Mn2Ge4SeTe5 (C2/m)

Mn2Ge4SeTe5 was modelled from Sn2Ge4SeTe5 (C2/m; itself made from GeTe by substitution) by replacing Sn by Mn.

The geometry is from PBEsol (GPAW, 550 eV cutoff) under symmetry constraints. Single-point runs followed with r2SCAN (VASP). Values from the machine-learned potential SevenNet-0 follow a separate relaxation.

Computing times, on virtual CPUs of a shared Intel Xeon server
Method | k-points | One run
PBEsol (GPAW) | 8×8×3 | 5.7 min on 8 CPUs
r2SCAN (VASP) | 8×8×3 | not given
HSE06 (VASP) | 4×4×2 | not given
SevenNet-0 | n/a | under 1 s on 1 CPU
PBEsol+DMFT (w2dynamics) | 10×10×10 | not given
One run is the wall time to compute the 12-atom cell from scratch, at fixed geometry with those k-points, plus any analysis of its bands, orbitals and charges, which differs between methods. DMFT's k-points and times are for primitive cells, which can have fewer atoms, and one run covers its bands and all the iterations of its loop.

A machine-learned potential finds that this structure, once disturbed, distorts and gains at least 7 meV per atom. The formation energy's elemental references include antiferromagnetic fcc Mn. Bulk Mn2Ge4SeTe5 was computed with parallel spins. At its relaxed geometry under PBEsol, one antiparallel start ends about 60 meV per magnetic atom lower, so the moment, gap and stability given are not the ground state's.

data_Mn2Ge4SeTe5
_symmetry_space_group_name_H-M 'C2/m'
_symmetry_Int_Tables_number 12
_cell_length_a 13.497
_cell_length_b 4.084
_cell_length_c 11.485
_cell_angle_alpha 90
_cell_angle_beta 115.29
_cell_angle_gamma 90
loop_
_atom_site_label
_atom_site_fract_x
_atom_site_fract_y
_atom_site_fract_z
Ge1 0.009 0 0.259
Ge2 0.6682 0 0.0853
Se1 0 0 0.5
Mn1 0.3528 0 0.427
Te1 0.3176 0 0.6535
Te2 0 0 0
Te3 0.3392 0 0.1768

Property | PBEsol | SevenNet-0 | r2SCAN
Formation energy (eV/atom) | −0.059 | −0.099 | n/a
Spin moment per atom (μB) | 0.81 | n/a | 0.83
Volume per atom (Å³) | 23.85 | 25.78 | n/a
Bulk modulus (GPa) | n/a | 42 | n/a

It has no band gap in PBEsol, and the states at the Fermi level are mainly Mn d and Te p. Dynamical mean-field theory (PBEsol+DMFT in w2dynamics; U = 6 eV and J = 0.76 eV on Mn d; a static U of 3 eV on Se p and 2 eV on Te p) describes the paramagnet at 600 K. Such results depend on U and J, and some true Mott insulators stay metals. The paramagnet is a bad metal, in which d electrons of Mn scatter too strongly to form quasiparticles, so it has no mass enhancement. It has unscreened d moments of up to 4.2 μB.

At 0 K, SevenNet-0 finds it unstable, with imaginary vibration at the zone centre (down to 58i cm⁻¹).